Relaxed structures from a DFT study of F on O's site in TeO2 (P41212)

They can include metastable forms and reference structures, such as a clean host or a free molecule. Learned potentials proposed many of the starting structures, and made any amorphous part.

A periodic cell (FO31Te16, charge +1), relaxed in r2SCAN:
48
Lattice="-9.6885 0 0 0 -9.6885 0 -4.8443 -4.8443 7.7035" pbc="T T T"
Te -4.698 -9.542 0.004
Te -9.528 -4.703 0.016
O -3.087 -6.007 0.499
O -8.004 -1.152 0.498
O -3.097 -1.167 0.501
O -7.908 -5.994 0.553
F -9.059 -8.509 1.233
O -4.161 -8.409 1.415
O -9.014 -3.577 1.436
O -4.145 -3.59 1.414
Te -2.573 -7.108 1.942
Te -7.43 -2.261 1.921
Te -2.559 -2.278 1.929
Te -7.251 -6.978 2.011
O -10.961 -10.347 2.425
O -6.14 -10.335 2.446
O -10.984 -5.495 2.457
O -6.089 -5.474 2.492
O -3.703 -11.453 3.338
O -8.551 -6.607 3.304
O -8.544 -11.445 3.355
O -3.721 -6.579 3.35
Te -9.846 -9.833 3.847
Te -4.982 -9.845 3.848
Te -9.845 -4.973 3.861
Te -4.909 -4.922 3.908
O -6.561 -3.679 4.345
O -11.446 -8.556 4.363
O -6.546 -8.45 4.357
O -11.438 -3.683 4.38
O -10.365 -10.955 5.274
O -5.532 -10.942 5.276
O -10.343 -6.13 5.258
O -5.456 -5.995 5.365
Te -7.127 -12.269 5.767
Te -11.951 -12.235 5.79
Te -11.946 -7.421 5.781
Te -7.162 -7.445 5.814
O -13.29 -4.221 6.227
O -13.243 -9.005 6.315
O -8.394 -9.019 6.268
O -8.429 -4.164 6.276
O -5.988 -12.895 7.148
O -10.853 -12.8 7.205
O -10.806 -7.954 7.185
O -5.999 -7.957 7.207
Te -4.806 -4.872 7.492
Te -9.53 -9.542 7.701

A periodic cell (FO31Te16, charge -1), relaxed in r2SCAN:
48
Lattice="-9.6885 0 0 0 -9.6885 0 -4.8443 -4.8443 7.7035" pbc="T T T"
Te -4.717 -9.55 0.006
Te -9.599 -4.702 0.029
Te -4.686 -4.703 0.016
O -7.841 -1.262 0.414
O -3.053 -5.967 0.51
O -3.118 -1.115 0.539
O -8.098 -6.018 0.655
O -4.2 -8.35 1.372
O -4.15 -3.569 1.415
O -9.05 -3.546 1.417
Te -2.511 -7.133 1.887
Te -7.411 -2.318 1.898
Te -2.535 -2.221 1.939
Te -7.5 -7.069 2.088
F -9.43 -7.957 2.335
O -5.999 -5.667 2.325
O -6.118 -10.343 2.397
O -10.837 -5.55 2.411
O -10.981 -10.329 2.49
O -8.52 -11.438 3.298
O -3.708 -11.391 3.328
O -3.568 -6.579 3.338
O -8.232 -6.205 3.601
Te -5.029 -9.8 3.821
Te -4.944 -5.048 3.815
Te -9.88 -9.854 3.946
Te -9.855 -4.903 3.89
O -11.534 -3.628 4.208
O -6.703 -8.563 4.348
O -11.457 -8.576 4.426
O -6.565 -3.749 4.387
O -5.482 -6.295 5.099
O -5.533 -10.942 5.22
O -10.449 -11.055 5.287
O -10.422 -6.054 5.265
Te -12.097 -12.343 5.727
Te -7.114 -12.268 5.754
Te -12.012 -7.437 5.826
Te -7.116 -7.374 5.767
O -13.354 -4.342 5.904
O -13.252 -9.042 6.349
O -8.443 -8.994 6.291
O -8.436 -4.15 6.301
O -10.989 -12.958 7.115
O -5.967 -12.7 7.176
O -10.836 -7.964 7.199
O -6.012 -7.982 7.163
Te -14.232 -14.282 7.646

A periodic cell (FO31Te16, atomic moments summing to 0.7 μB), relaxed in r2SCAN:
48
Lattice="-9.6885 0 0 0 -9.6885 0 -4.8443 -4.8443 7.7035" pbc="T T T"
Te -4.731 -9.534 0.007
Te -9.565 -4.706 0.024
Te -4.688 -4.686 0.024
O -3.056 -5.948 0.52
O -7.953 -1.153 0.491
O -3.093 -1.094 0.537
O -8.059 -6.064 0.624
O -4.208 -8.333 1.368
O -9.018 -3.56 1.42
O -4.154 -3.537 1.411
Te -2.543 -7.12 1.905
Te -7.426 -2.277 1.905
Te -2.549 -2.235 1.931
F -9.134 -8.191 2.029
Te -7.36 -7.022 2.084
O -6.114 -10.343 2.422
O -10.842 -5.585 2.432
O -6.028 -5.5 2.353
O -10.948 -10.34 2.462
O -8.526 -11.445 3.341
O -3.685 -11.398 3.345
O -3.627 -6.556 3.335
O -8.296 -6.333 3.566
Te -4.943 -4.972 3.843
Te -9.85 -9.853 3.909
Te -5.015 -9.818 3.851
Te -9.846 -4.937 3.893
O -11.532 -3.684 4.292
O -6.603 -3.714 4.349
O -11.448 -8.563 4.394
O -6.659 -8.554 4.368
O -5.52 -6.184 5.148
O -5.536 -10.969 5.244
O -10.427 -11.042 5.272
O -10.397 -6.092 5.275
Te -12.043 -12.28 5.738
Te -7.156 -12.256 5.733
Te -11.987 -7.427 5.798
Te -7.14 -7.404 5.784
O -13.393 -4.297 6.052
O -13.239 -9.049 6.334
O -8.437 -8.997 6.291
O -8.486 -4.138 6.267
O -10.989 -12.912 7.161
O -6.04 -12.83 7.152
O -5.994 -7.964 7.175
O -10.846 -7.945 7.205
Te -14.444 -14.444 7.572

A periodic cell (FO31Te16, charge +1), relaxed in r2SCAN:
48
Lattice="-9.6885 0 0 0 -9.6885 0 -4.8443 -4.8443 7.7035" pbc="T T T"
Te -4.686 -9.549 0.038
Te -9.509 -4.711 0.047
Te -4.667 -4.71 0.025
O -3.065 -5.997 0.54
O -3.069 -1.163 0.534
O -7.884 -5.975 0.591
O -7.973 -1.123 0.565
F -9.058 -8.521 1.272
O -4.146 -8.403 1.44
O -9 -3.56 1.448
O -4.136 -3.58 1.429
Te -7.404 -2.27 1.949
Te -2.538 -2.299 1.946
Te -2.549 -7.121 1.962
Te -7.226 -6.992 2.027
O -10.906 -10.389 2.44
O -6.086 -10.364 2.466
O -10.934 -5.519 2.468
O -6.027 -5.523 2.524
O -8.509 -6.61 3.335
O -8.484 -11.468 3.416
O -3.653 -11.461 3.374
O -3.656 -6.586 3.403
Te -9.821 -9.87 3.879
Te -4.951 -9.87 3.882
Te -9.823 -4.989 3.895
Te -4.874 -4.939 3.951
O -11.423 -8.597 4.391
O -6.532 -8.486 4.379
O -11.424 -3.718 4.408
O -6.563 -3.721 4.36
O -10.335 -10.997 5.306
O -5.508 -10.99 5.294
O -10.33 -6.162 5.275
O -5.433 -6.02 5.394
Te -11.93 -12.262 5.811
Te -7.113 -12.302 5.781
Te -7.15 -7.474 5.835
Te -11.933 -7.449 5.795
O -13.243 -9.027 6.327
O -8.393 -9.038 6.281
O -13.287 -4.239 6.261
O -8.446 -4.178 6.287
O -5.993 -12.942 7.176
O -10.804 -7.978 7.211
O -6.003 -7.987 7.235
O -10.86 -12.82 7.251
Te -4.79 -4.895 7.527

A periodic cell (FO31Te16, atomic moments summing to 0.7 μB), relaxed in r2SCAN:
48
Lattice="-9.6885 0 0 0 -9.6885 0 -4.8443 -4.8443 7.7035" pbc="T T T"
Te -9.556 -4.705 0.011
Te -4.678 -4.677 0.011
O -3.041 -5.937 0.502
O -7.962 -1.159 0.467
O -3.077 -1.076 0.524
O -8.052 -6.063 0.608
O -4.204 -8.317 1.349
O -9.013 -3.561 1.411
O -4.133 -3.521 1.389
Te -2.537 -7.115 1.886
Te -7.421 -2.272 1.886
Te -2.537 -2.224 1.912
F -9.007 -8.243 1.998
Te -7.316 -7.006 2.062
O -6.017 -5.439 2.329
O -10.936 -10.326 2.444
O -6.099 -10.34 2.4
O -10.82 -5.594 2.418
O -8.517 -11.433 3.324
O -3.668 -11.394 3.332
O -3.622 -6.536 3.307
O -8.277 -6.334 3.538
Te -5.011 -9.815 3.834
Te -4.936 -4.949 3.83
Te -9.842 -9.849 3.898
Te -9.831 -4.937 3.881
O -11.53 -3.705 4.291
O -6.6 -3.711 4.343
O -11.446 -8.564 4.385
O -6.653 -8.565 4.356
O -5.515 -6.187 5.109
O -10.418 -11.05 5.25
O -5.519 -10.973 5.228
O -10.369 -6.1 5.26
Te -12.038 -12.282 5.723
Te -7.147 -12.246 5.72
Te -11.978 -7.422 5.784
Te -7.131 -7.402 5.762
O -13.401 -4.283 6.057
O -13.23 -9.037 6.324
O -8.436 -8.99 6.272
O -8.484 -4.12 6.252
O -6.042 -12.824 7.146
O -10.986 -12.909 7.151
O -5.989 -7.958 7.158
O -10.842 -7.938 7.197
Te -4.782 -4.767 7.552
Te -9.568 -14.368 7.695

A periodic cell (FO31Te16, charge -1), relaxed in r2SCAN:
48
Lattice="-9.6885 0 0 0 -9.6885 0 -4.8443 -4.8443 7.7035" pbc="T T T"
Te -9.515 -4.743 0.011
O -8.045 -6.147 0.41
O -7.971 -1.281 0.431
O -3.108 -6.015 0.523
O -3.051 -1.141 0.469
O -4.074 -3.505 1.309
O -4.097 -8.453 1.425
F -8.74 -8.482 1.528
O -8.906 -3.692 1.457
O -6.071 -5.12 1.845
Te -2.53 -7.107 1.949
Te -7.379 -2.282 1.915
Te -2.554 -2.274 1.912
Te -7.137 -6.795 1.973
O -11.01 -10.283 2.47
O -6.156 -10.275 2.451
O -10.999 -5.455 2.477
O -8.474 -6.384 3.245
O -8.572 -11.423 3.263
O -3.74 -11.447 3.271
O -3.704 -6.709 3.348
Te -9.815 -9.796 3.826
Te -4.946 -9.834 3.829
Te -5.236 -5.213 3.884
Te -9.829 -4.903 3.853
O -6.767 -3.696 4.281
O -11.404 -8.514 4.396
O -11.44 -3.659 4.423
O -6.392 -8.447 4.504
O -5.499 -11.003 5.205
O -10.302 -10.934 5.232
O -10.307 -6.088 5.245
Te -7.131 -12.251 5.725
Te -11.945 -12.224 5.835
Te -11.942 -7.358 5.774
Te -7.059 -7.381 5.899
O -5.233 -5.899 5.931
O -8.376 -8.858 6.239
O -13.275 -8.943 6.309
O -8.417 -4.151 6.275
O -13.075 -4.123 6.443
O -5.955 -12.877 7.068
O -10.728 -12.689 7.214
O -10.83 -7.903 7.196
O -6.057 -8.012 7.379
Te -14.411 -4.831 7.542
Te -9.531 -14.359 7.698
Te -9.533 -9.496 7.67

A periodic cell (FO31Te16, charge -1), relaxed in r2SCAN:
48
Lattice="-9.6885 0 0 0 -9.6885 0 -4.8443 -4.8443 7.7035" pbc="T T T"
Te -4.706 -9.56 0.015
Te -9.58 -4.713 0.034
Te -4.673 -4.708 0.028
O -7.823 -1.24 0.426
O -3.035 -5.954 0.53
O -3.101 -1.11 0.56
O -8.075 -6.024 0.666
O -4.198 -8.334 1.363
O -4.151 -3.561 1.417
O -9.029 -3.548 1.415
Te -2.496 -7.143 1.889
Te -7.389 -2.32 1.889
Te -2.516 -2.235 1.943
Te -7.434 -7.074 2.082
O -5.979 -5.693 2.342
O -6.073 -10.355 2.392
F -9.41 -8.114 2.353
O -10.795 -5.585 2.407
O -10.956 -10.363 2.504
O -8.482 -11.439 3.303
O -3.671 -11.411 3.351
O -3.532 -6.583 3.354
O -8.237 -6.269 3.59
Te -5.006 -9.817 3.833
Te -9.86 -9.861 3.95
Te -4.912 -5.051 3.853
Te -9.83 -4.93 3.893
O -11.507 -3.663 4.204
O -11.449 -8.598 4.427
O -6.68 -8.588 4.358
O -6.551 -3.783 4.409
O -5.459 -6.321 5.107
O -5.52 -10.969 5.218
O -10.449 -11.089 5.286
O -10.403 -6.086 5.262
Te -12.069 -12.345 5.708
Te -7.11 -12.279 5.754
Te -11.997 -7.448 5.82
Te -7.101 -7.396 5.771
O -3.695 -4.364 5.854
O -13.252 -9.053 6.34
O -8.434 -8.997 6.3
O -8.431 -4.161 6.302
O -10.994 -12.996 7.107
O -5.979 -12.692 7.191
O -10.837 -7.98 7.203
O -6.007 -7.997 7.177
Te -14.198 -14.245 7.637

A periodic cell (FO63Te32, charge -1), relaxed in r2SCAN:
96
Lattice="0 9.6885 -7.7035 9.6885 0 -7.7035 -9.6885 0 -7.7035" pbc="T T T"
O -1.29 9.014 -20.651
O 1.156 7.924 -19.848
Te 4.66 9.551 -19.28
Te -0.159 9.504 -19.227
O 4.127 8.417 -17.875
O -0.691 8.336 -17.843
Te -2.307 7.091 -17.354
Te 2.531 7.099 -17.338
O -3.559 5.45 -16.847
O 1.241 5.51 -16.79
O -1.089 1.815 -15.915
O -1.204 6.594 -15.91
O 3.655 6.598 -15.911
Te -4.685 4.96 -15.415
Te 0.091 5.003 -15.38
Te 4.956 4.97 -15.396
O -7.816 8.393 -15.019
O -3.063 3.703 -14.877
O -3.097 8.535 -14.921
O 6.568 8.52 -14.875
O 1.763 8.551 -14.92
O 1.624 3.711 -14.779
O -4.188 6.121 -14.025
O 5.517 6.088 -13.987
O 0.627 6.18 -14.008
Te -2.531 2.565 -13.476
Te -7.387 7.355 -13.527
Te -2.563 7.433 -13.492
Te 2.295 7.395 -13.526
Te 7.148 7.405 -13.487
Te 2.142 2.649 -13.321
F 0.241 1.824 -13.099
O 3.701 4.053 -13.055
O -6.09 4.131 -12.969
O -1.2 4.173 -12.97
O -6.133 9.012 -12.999
O -1.268 9.005 -13.042
O 3.645 8.969 -13.028
O -3.642 3.106 -12.05
O 6.047 3.064 -12.055
O 6.025 7.894 -12.052
O -3.697 7.998 -12.089
O 1.225 7.961 -12.098
O 1.441 3.572 -11.833
Te 4.723 4.663 -11.583
Te -0.145 9.505 -11.579
Te 4.731 9.521 -11.59
Te -4.992 4.671 -11.53
Te -0.213 4.819 -11.498
O 3.026 1.177 -11.066
O -1.959 5.938 -11.058
O 3.141 5.983 -11.095
O 7.938 5.963 -11.062
O -1.738 1.119 -11.004
O -6.618 5.956 -11.027
O -0.699 8.227 -10.332
O 4.177 3.545 -10.169
O 9.029 3.548 -10.182
O 4.148 8.438 -10.167
O -5.536 3.54 -10.139
O -0.703 3.592 -10.145
Te -7.177 2.165 -9.696
Te 2.567 7.08 -9.663
Te -2.296 2.274 -9.626
Te 2.557 2.308 -9.626
Te 7.444 2.252 -9.617
Te -2.318 7.128 -9.638
O -3.596 0.675 -9.12
O 1.247 0.687 -9.121
O 6.143 0.659 -9.097
O -3.642 5.526 -9.111
O 1.285 5.476 -9.132
O -6.079 1.629 -8.267
O -1.178 6.507 -8.274
O 3.726 6.535 -8.284
O -1.177 1.749 -8.202
O 3.7 1.733 -8.24
Te -9.345 0.223 -7.762
Te -4.726 0.116 -7.718
Te 0.141 0.141 -7.702
Te 4.994 0.145 -7.698
Te 0.141 4.953 -7.724
O -3.113 3.669 -7.203
O 1.765 3.686 -7.186
O -4.207 1.268 -6.314
O 0.673 1.273 -6.3
O 5.525 1.285 -6.294
O 0.666 6.089 -6.317
Te -2.573 2.529 -5.803
Te 2.307 2.548 -5.785
O -1.245 4.13 -5.305
O 1.179 3.077 -4.367
Te -0.141 4.68 -3.881
O 3.16 1.187 -3.471
O -1.729 1.087 -3.309
O 1.26 0.506 -1.774

A periodic cell (FO63Te32, atomic moments summing to 0.7 μB), relaxed in r2SCAN:
96
Lattice="0 9.6885 -7.7035 9.6885 0 -7.7035 -9.6885 0 -7.7035" pbc="T T T"
O -1.258 9.022 -20.67
O 1.153 7.923 -19.791
Te 4.679 9.542 -19.268
Te -0.134 9.521 -19.242
O -1.741 5.97 -18.745
O 4.137 8.41 -17.867
O -0.678 8.377 -17.846
Te -2.273 7.107 -17.335
Te 2.549 7.101 -17.333
O -3.565 5.485 -16.82
O 1.274 5.488 -16.798
O -1.157 6.579 -15.912
O 3.678 6.595 -15.912
Te -4.684 4.966 -15.395
Te 0.141 4.982 -15.376
Te 4.973 4.982 -15.383
O -3.055 3.701 -14.873
O -7.904 8.514 -14.934
O -3.104 8.522 -14.919
O 6.611 8.547 -14.891
O 1.764 8.551 -14.908
O 1.719 3.695 -14.806
O -4.182 6.111 -13.989
O 0.664 6.144 -13.992
O 5.535 6.13 -14.004
F 0.577 1.603 -13.454
Te -2.537 2.553 -13.47
Te -7.411 7.393 -13.503
Te -2.566 7.415 -13.495
Te 2.298 7.413 -13.505
Te 7.151 7.417 -13.49
Te 2.33 2.7 -13.329
O -1.257 9.005 -13.053
O -6.099 4.131 -12.959
O -1.162 4.103 -12.957
O 3.698 4.216 -13.011
O -6.137 9.012 -12.977
O 3.622 8.993 -12.993
O 6.024 3.101 -12.053
O 6.032 7.925 -12.057
O -3.685 7.976 -12.081
O 1.193 7.964 -12.088
O -3.648 3.097 -12.048
O 1.401 3.425 -11.862
Te -0.156 9.52 -11.603
Te 4.729 9.53 -11.567
Te -4.998 4.674 -11.533
Te 4.761 4.735 -11.524
Te -0.171 4.778 -11.504
O -6.566 1.149 -11.094
O -1.905 5.928 -11.075
O 3.143 6.009 -11.068
O -1.729 1.147 -11.026
O 3.079 1.194 -11.045
O -6.601 5.961 -11.03
O -0.74 8.312 -10.293
O 9.005 3.539 -10.16
O -5.553 3.531 -10.133
O -0.669 3.592 -10.122
O 4.187 3.594 -10.146
O 4.178 8.42 -10.147
Te -7.14 2.227 -9.663
Te 7.398 2.246 -9.662
Te -2.349 7.091 -9.657
Te -2.277 2.284 -9.629
Te 2.568 2.306 -9.61
Te 2.587 7.114 -9.642
O -3.597 0.69 -9.12
O 1.268 0.698 -9.114
O 6.106 0.65 -9.136
O -3.627 5.492 -9.129
O 1.288 5.5 -9.12
O 8.544 1.67 -8.274
O -1.185 6.543 -8.28
O -6.071 1.672 -8.222
O -1.168 1.747 -8.203
O 3.715 1.747 -8.218
O 3.713 6.568 -8.236
Te -4.712 0.134 -7.707
Te 0.145 0.146 -7.706
Te 4.991 0.149 -7.703
Te 0.145 4.976 -7.715
O -3.108 3.696 -7.185
O 1.748 3.696 -7.166
O -4.19 1.274 -6.297
O 0.664 1.269 -6.287
O 5.531 1.281 -6.296
O 0.654 6.138 -6.323
Te 2.285 2.548 -5.773
Te -2.569 2.556 -5.784
O -1.245 4.145 -5.281
O 1.177 3.075 -4.342
Te -0.144 4.68 -3.85
O -1.78 1.12 -3.379
O 1.228 0.517 -1.618
Te 0.114 0.031 -0.163

A periodic cell (FO63Te32, charge +1), relaxed in r2SCAN:
96
Lattice="0 9.6885 -7.7035 9.6885 0 -7.7035 -9.6885 0 -7.7035" pbc="T T T"
O -1.251 9.031 -20.69
O 1.158 7.944 -19.754
Te -0.147 9.545 -19.255
O -1.746 6.001 -18.732
O -0.659 8.425 -17.835
O 4.158 8.444 -17.843
Te -2.272 7.131 -17.323
Te 2.573 7.136 -17.326
O -3.58 5.533 -16.823
O 1.282 5.533 -16.803
O -5.985 6.605 -15.897
O -1.148 6.591 -15.903
O 3.711 6.611 -15.914
Te -4.693 4.994 -15.394
Te 0.154 5.016 -15.388
Te 5.005 5.021 -15.407
O -3.081 3.694 -14.906
O 1.785 3.709 -14.853
O 6.604 8.54 -14.907
O -7.99 8.56 -14.889
O -3.092 8.554 -14.879
O 1.755 8.56 -14.888
F 0.604 1.19 -14.156
O -4.153 6.112 -13.98
O 0.681 6.141 -13.975
O 5.529 6.131 -13.981
Te -2.569 2.581 -13.473
Te -7.425 7.426 -13.485
Te -2.564 7.418 -13.47
Te 2.287 7.445 -13.469
Te 7.136 7.424 -13.48
Te 2.445 2.723 -13.405
O -6.118 4.189 -12.965
O -1.275 4.199 -12.954
O -6.123 9.034 -12.975
O 3.586 9.035 -12.959
O 3.623 4.23 -12.936
O -1.258 9.013 -12.94
O -3.699 3.105 -12.065
O 1.17 3.114 -12.09
O 5.999 3.129 -12.06
O -3.697 7.943 -12.058
O 6.017 7.961 -12.062
O 1.165 7.972 -12.041
Te -4.995 4.718 -11.553
Te -4.988 9.551 -11.563
Te -0.12 9.587 -11.559
Te -0.145 4.73 -11.547
Te 4.781 4.75 -11.475
Te 9.549 4.699 -11.538
Te 4.716 9.56 -11.545
O 3.122 1.21 -11.053
O -6.567 1.177 -11.031
O -1.742 1.15 -11.035
O -6.585 6.01 -11.038
O 3.145 6.005 -11.026
O -1.711 6.057 -11.034
O -5.529 3.594 -10.125
O -0.67 3.592 -10.145
O 4.209 3.605 -10.115
O 9.016 3.574 -10.123
O 4.195 8.429 -10.13
O -0.646 8.52 -10.068
Te -7.098 2.306 -9.623
Te -2.274 2.284 -9.627
Te 2.566 2.288 -9.615
Te 7.409 2.274 -9.636
Te -2.291 7.14 -9.607
Te 2.596 7.136 -9.618
O -8.427 0.623 -9.153
O -3.573 0.698 -9.103
O 1.279 0.696 -9.125
O 6.109 0.678 -9.13
O -3.551 5.544 -9.121
O 1.28 5.541 -9.108
O 8.546 1.653 -8.255
O -6.008 1.758 -8.195
O -1.147 1.762 -8.209
O 3.695 1.757 -8.205
O -1.146 6.622 -8.206
Te 0.049 9.669 -7.911
Te -4.697 0.16 -7.689
Te 0.153 0.165 -7.704
Te 4.993 0.152 -7.704
Te 0.157 4.994 -7.699
O -3.09 3.713 -7.191
O 1.747 3.698 -7.188
O -4.179 1.301 -6.278
O 0.674 1.284 -6.284
O 5.539 1.277 -6.293
O 0.674 6.123 -6.282
Te -2.559 2.587 -5.777
Te 2.279 2.574 -5.77
O -1.266 4.179 -5.253
O 1.161 3.103 -4.35
O -1.754 1.18 -3.369

A periodic cell (FO31Te16, charge -1), relaxed in r2SCAN:
48
Lattice="-9.6885 0 0 0 -9.6885 0 -4.8443 -4.8443 7.7035" pbc="T T T"
Te -4.656 -9.551 0.012
Te -9.534 -4.681 0.026
Te -4.642 -4.689 0.016
O -7.782 -1.194 0.438
O -3.021 -5.944 0.542
O -3.058 -1.099 0.56
O -7.998 -5.965 0.653
O -4.174 -8.329 1.377
O -9.005 -3.514 1.411
O -4.126 -3.538 1.402
Te -2.473 -7.129 1.9
Te -7.353 -2.283 1.891
Te -2.489 -2.237 1.942
Te -7.357 -7.043 2.05
F -9.425 -8.23 2.272
O -6.037 -10.336 2.391
O -5.944 -5.691 2.362
O -10.762 -5.573 2.398
O -10.96 -10.376 2.539
O -8.445 -11.414 3.311
O -3.661 -11.428 3.345
O -3.495 -6.562 3.374
O -8.255 -6.332 3.55
Te -4.955 -9.808 3.824
Te -9.837 -9.829 3.938
Te -4.862 -5.015 3.883
Te -9.778 -4.921 3.871
O -11.433 -3.627 4.185
O -6.621 -8.559 4.34
O -11.413 -8.55 4.412
O -6.511 -3.756 4.415
O -5.434 -6.279 5.131
O -5.483 -10.94 5.219
O -10.425 -11.041 5.303
O -10.357 -6.048 5.259
Te -12.013 -12.319 5.691
Te -7.068 -12.247 5.758
Te -11.958 -7.409 5.815
Te -7.067 -7.387 5.76
O -3.673 -4.355 5.798
O -13.212 -9.011 6.329
O -8.384 -9.001 6.292
O -8.365 -4.136 6.32
O -10.938 -12.984 7.083
O -5.926 -12.635 7.193
O -10.787 -7.953 7.183
O -5.972 -7.978 7.169
Te -14.123 -14.155 7.627

A periodic cell (FO31Te16, charge +1), relaxed in HSE06:
48
Lattice="-9.6885 0 0 0 -9.6885 0 -4.8443 -4.8443 7.7035" pbc="T T T"
Te -4.676 -9.523 0.001
Te -9.504 -4.683 0.016
O -3.1 -6.005 0.497
O -3.11 -1.168 0.502
O -8.016 -1.149 0.502
O -7.917 -5.998 0.554
F -9.066 -8.521 1.235
O -4.151 -8.409 1.414
O -9 -3.577 1.436
O -4.136 -3.589 1.409
Te -2.597 -7.088 1.938
Te -2.577 -2.263 1.928
Te -7.452 -2.241 1.923
Te -7.271 -6.961 2.011
O -10.966 -10.358 2.427
O -6.139 -10.347 2.449
O -10.982 -5.512 2.459
O -6.088 -5.487 2.501
O -3.704 -11.439 3.335
O -8.549 -6.597 3.305
O -3.725 -6.564 3.345
O -8.549 -11.431 3.354
Te -4.996 -9.86 3.849
Te -9.873 -9.86 3.852
Te -9.859 -4.985 3.86
Te -4.916 -4.927 3.915
O -6.553 -3.677 4.342
O -11.434 -8.552 4.366
O -6.537 -8.451 4.358
O -11.425 -3.685 4.38
O -10.379 -10.956 5.281
O -5.543 -10.94 5.274
O -10.356 -6.128 5.253
O -5.467 -5.992 5.354
Te -11.928 -12.257 5.79
Te -7.109 -12.288 5.765
Te -7.142 -7.466 5.817
Te -11.933 -7.435 5.782
O -13.287 -4.21 6.236
O -13.237 -8.996 6.316
O -8.393 -9.006 6.266
O -8.426 -4.153 6.276
O -5.989 -12.906 7.147
O -10.851 -12.81 7.207
O -10.804 -7.963 7.182
O -5.994 -7.972 7.205
Te -4.792 -4.86 7.487
Te -9.51 -9.522 7.697

A periodic cell (FO31Te16, net moment 1 μB), relaxed in HSE06:
48
Lattice="-9.6885 0 0 0 -9.6885 0 -4.8443 -4.8443 7.7035" pbc="T T T"
Te -4.711 -9.515 0.006
Te -9.55 -4.691 0.024
Te -4.669 -4.667 0.023
O -3.066 -5.949 0.521
O -7.971 -1.155 0.492
O -3.102 -1.093 0.539
O -8.065 -6.062 0.623
O -4.196 -8.336 1.369
O -9.01 -3.559 1.416
O -4.143 -3.536 1.41
Te -2.56 -7.103 1.904
Te -7.442 -2.266 1.905
Te -2.573 -2.217 1.935
F -9.114 -8.186 2.032
Te -7.38 -7.001 2.084
O -6.117 -10.355 2.422
O -10.84 -5.599 2.439
O -6.023 -5.506 2.36
O -10.949 -10.353 2.461
O -8.53 -11.431 3.334
O -3.688 -11.387 3.347
O -3.63 -6.542 3.33
O -8.296 -6.317 3.562
Te -4.958 -4.981 3.849
Te -9.874 -9.873 3.91
Te -5.037 -9.838 3.85
Te -9.859 -4.949 3.897
O -11.523 -3.687 4.292
O -6.594 -3.715 4.348
O -11.438 -8.561 4.395
O -6.649 -8.558 4.369
O -5.533 -6.185 5.143
O -5.547 -10.97 5.245
O -10.44 -11.039 5.274
O -10.408 -6.091 5.272
Te -12.022 -12.304 5.738
Te -7.133 -12.282 5.733
Te -11.968 -7.444 5.798
Te -7.126 -7.42 5.779
O -13.387 -4.282 6.064
O -13.239 -9.038 6.336
O -8.434 -8.987 6.292
O -8.483 -4.126 6.272
O -10.985 -12.92 7.163
O -6.04 -12.841 7.154
O -10.844 -7.957 7.203
O -5.991 -7.972 7.169
Te -14.435 -14.438 7.556

A periodic cell (FO31Te16, charge -1), relaxed in HSE06:
48
Lattice="-9.6885 0 0 0 -9.6885 0 -4.8443 -4.8443 7.7035" pbc="T T T"
Te -4.705 -9.536 0.006
Te -9.582 -4.69 0.03
Te -4.663 -4.681 0.016
O -7.857 -1.259 0.414
O -3.062 -5.966 0.515
O -3.125 -1.112 0.543
O -8.106 -6.022 0.658
O -4.186 -8.35 1.367
O -9.038 -3.55 1.415
O -4.14 -3.565 1.413
Te -2.521 -7.117 1.887
Te -7.431 -2.3 1.89
Te -2.555 -2.204 1.943
Te -7.518 -7.053 2.094
F -9.406 -7.954 2.341
O -5.999 -5.676 2.332
O -6.118 -10.356 2.399
O -10.833 -5.563 2.417
O -10.981 -10.342 2.494
O -8.525 -11.424 3.288
O -3.707 -11.378 3.329
O -3.569 -6.566 3.332
O -8.233 -6.19 3.598
Te -5.047 -9.819 3.823
Te -4.958 -5.058 3.815
Te -9.87 -4.916 3.893
Te -9.898 -9.874 3.95
O -11.527 -3.631 4.213
O -6.691 -8.566 4.348
O -11.444 -8.573 4.436
O -6.557 -3.752 4.384
O -5.494 -6.291 5.094
O -5.544 -10.946 5.217
O -10.464 -11.054 5.287
O -10.434 -6.054 5.261
Te -12.089 -12.367 5.728
Te -7.096 -12.292 5.751
Te -12 -7.445 5.831
Te -7.097 -7.393 5.762
O -13.351 -4.326 5.904
O -8.438 -8.982 6.292
O -8.439 -4.137 6.305
O -13.249 -9.034 6.355
O -10.988 -12.968 7.112
O -5.974 -12.714 7.174
O -10.835 -7.975 7.196
O -6.006 -7.991 7.158
Te -14.22 -14.274 7.627

A periodic cell (FO31Te16, charge +1), relaxed in DD-RSH-CAM:
48
Lattice="-9.6885 0 0 0 -9.6885 0 -4.8443 -4.8443 7.7035" pbc="T T T"
Te -4.657 -9.505 0.002
Te -9.485 -4.664 0.012
O -3.113 -5.972 0.533
O -8.033 -1.12 0.546
O -3.119 -1.134 0.537
O -7.927 -5.971 0.586
F -9.089 -8.521 1.208
O -4.142 -8.379 1.379
O -8.986 -3.553 1.403
O -4.128 -3.556 1.374
Te -2.615 -7.067 1.937
Te -7.47 -2.223 1.929
Te -2.603 -2.239 1.929
Te -7.284 -6.931 2.019
O -10.995 -10.376 2.465
O -6.167 -10.361 2.481
O -11.004 -5.526 2.486
O -6.11 -5.494 2.523
O -8.579 -11.423 3.324
O -3.733 -11.427 3.306
O -8.561 -6.575 3.285
O -3.75 -6.546 3.309
Te -5.019 -9.883 3.847
Te -9.889 -9.877 3.852
Te -9.885 -5.008 3.86
Te -4.939 -4.951 3.909
O -11.42 -8.577 4.394
O -6.526 -8.477 4.384
O -11.416 -3.715 4.407
O -6.547 -3.699 4.364
O -10.401 -10.988 5.244
O -5.556 -10.967 5.243
O -10.37 -6.151 5.224
O -5.463 -6.005 5.321
Te -11.913 -12.279 5.786
Te -7.085 -12.311 5.765
Te -11.907 -7.458 5.78
Te -7.113 -7.482 5.816
O -13.205 -8.984 6.347
O -8.359 -8.988 6.301
O -13.27 -4.214 6.271
O -8.399 -4.14 6.308
O -5.959 -12.922 7.114
O -10.772 -7.976 7.146
O -10.827 -12.824 7.171
O -5.957 -7.985 7.17
Te -4.768 -4.844 7.503
Te -9.489 -9.5 7.695
